Relaxed structures: Hf2ZrSe6

In a sheet of Hf2ZrSe6, a fraction x of the Se atoms was replaced by S. Every composition used one cell of 9 atoms with 6 of these sites, and the atoms and the in-plane lattice relaxed.

A sheet of Hf2ZrSe6, relaxed in PBEsol:
9
Lattice="6.4427 0 0 -3.2214 5.5796 0 0 0 16.1819" pbc="T T F"
Se 2.163 0 6.517
Se -1.081 1.873 6.517
Se 2.14 3.706 6.517
Zr 0 0 8.091
Hf 3.221 1.86 8.091
Hf 0 3.72 8.091
Se 4.28 0 9.665
Se 1.081 1.873 9.665
Se -2.14 3.706 9.665

A sheet of Hf2ZrSe4S2, relaxed in PBEsol:
9
Lattice="6.3776 0 0 -3.1888 5.5206 0 0 0 16.1212" pbc="T T F"
Se 2.127 3.684 6.464
Se -1.04 5.507 6.465
S 5.289 1.856 6.659
Zr 0 0.029 8.061
Hf 3.189 1.837 8.061
Hf 0 3.642 8.061
S 1.088 1.856 9.463
Se -2.127 3.684 9.657
Se 1.04 5.507 9.656

A sheet of Hf2ZrSe3S3, relaxed in PBEsol:
9
Lattice="6.3452 -0.0022 0 -3.1745 5.494 0 0 0 16.0935" pbc="T T F"
Se 2.115 3.662 6.422
S 5.26 1.847 6.614
S -1.031 5.479 6.614
Zr 0.016 0.028 8.015
Hf 3.161 1.809 8.023
Hf -0.013 3.642 8.023
S 1.073 1.858 9.44
Se 4.219 3.653 9.635
Se 1.054 5.48 9.635

A sheet of Hf2ZrSeS5, relaxed in PBEsol:
9
Lattice="6.28 0 0 -3.14 5.4404 0 0 0 16.0382" pbc="T T F"
S 2.13 0 6.566
S 5.217 1.816 6.564
S 2.077 3.625 6.564
Zr 0.015 0 7.987
Hf 3.128 1.83 7.996
Hf -0.012 3.61 7.996
S 1.054 1.825 9.436
S -2.086 3.615 9.436
Se 4.178 0 9.627

A sheet of Hf2ZrS6, relaxed in PBEsol:
9
Lattice="6.2506 0 0 -3.1253 5.4132 0 0 0 16.0106" pbc="T T F"
S 2.099 0 6.559
S -1.05 1.818 6.559
S 2.076 3.595 6.559
Zr 0 0 8.005
Hf 3.125 1.804 8.005
Hf 0 3.609 8.005
S 4.151 0 9.452
S 1.05 1.818 9.452
S -2.076 3.595 9.452
